Crystal record: RbCu3Se2 (P-3m1)

The starting structure is a calculated one, made by putting other elements into a structure from the Materials Project or the Crystallography Open Database and relaxing it with the learned potential PET-OMat.

VASP relaxed the cell in r2SCAN, with PBE PAW potentials (Cu, Se, Rb_sv), a 500 eV cutoff, Gaussian smearing of 0.02 eV. That geometry also served for G0W0@r2SCAN (VASP).

Computing times, on virtual CPUs of a shared Intel Xeon server
Method | k-points | One run
r2SCAN (VASP) | 6×6×4 | 4.8 min on 1 CPU
HLE17 (VASP) | 6×6×4 | 5.9 min on 1 CPU
mBJ (VASP) | 6×6×4 | 9.2 min on 1 CPU
DD-r2SCANH (VASP) | 3×3×2 | 3 min on 1 CPU
HSE06 (VASP) | 4×4×3 | 3.9 min on 16 CPUs
G0W0@r2SCAN (VASP) | 3×3×2 | 19 min on 16 CPUs
evGW@r2SCAN (VASP) | 3×3×2 | 13 min on 16 CPUs
One run is the wall time to compute the 6-atom cell from scratch, at fixed geometry with those k-points, plus any analysis of its bands, orbitals and charges, which differs between methods. One run of DD-r2SCANH (VASP) leaves out the run for its permittivity. Semilocal runs correct the energies, forces and stresses of HSE06 (VASP) for a coarse k-mesh, and a single run's time leaves them out.

The G0W0@r2SCAN gap is rough, as its basis and k-mesh aren't fully converged. For the thermal conductivity, force constants were fitted to randomly displaced supercells, with k-meshes of their own, for the phonons' Boltzmann equation with three-phonon, four-phonon and isotope scattering. The crystal is perfect, ordered and at its 0 K volume, and conduction and scattering by electrons are left out. With r2SCAN or PBEsol, half of about 90 measured crystals came within a fifth and nine in ten within a factor of 2, not counting the softest and most anharmonic, for which no value is given. Heat that tunnels between modes is added, by Wigner's formula. Where no program gave Born charges under r2SCAN, PBEsol's were used, which in eleven tests changed a value by up to 4%. A learned potential lacks long-range dipole forces, and is typically 10 to 25% from DFT.

The crystal is trigonal (P-3m1). Its primitive cell in POSCAR format:
RbCu3Se2
1.0
5.2665 0 0
-2.6332 4.5609 0
0 0 6.7784
Cu Se Rb
3 2 1
Direct
0.5 0 0.5
0 0.5 0.5
0.5 0.5 0.5
0.3333 0.6667 0.2468
0.6667 0.3333 0.7532
0 0 0

Property | Method and value
Band gap (eV) | r2SCAN gives 1.53, G0W0@r2SCAN gives 1.85
Formation energy (eV/atom) | r2SCAN gives −0.518
Volume per atom (Å³) | r2SCAN gives 27.14
Mean lattice thermal conductivity at 300 K (W/(m K)) | r2SCAN gives 1.030

In r2SCAN the gap is indirect; the valence edge is mainly Cu d and Se p; the conduction edge is mainly Cu p. evGW@r2SCAN tends to overestimate gaps. The self-consistent evGW@r2SCAN in the program VASP gives a band gap of 2.17 eV. Local-orbital LDA in the program SIESTA disagrees on the formation energy, giving −0.221 eV/atom. HLE17 in the program VASP disagrees on the band gap, giving 2.80 eV.

At 0 K, r2SCAN finds no imaginary vibration at the zone centre.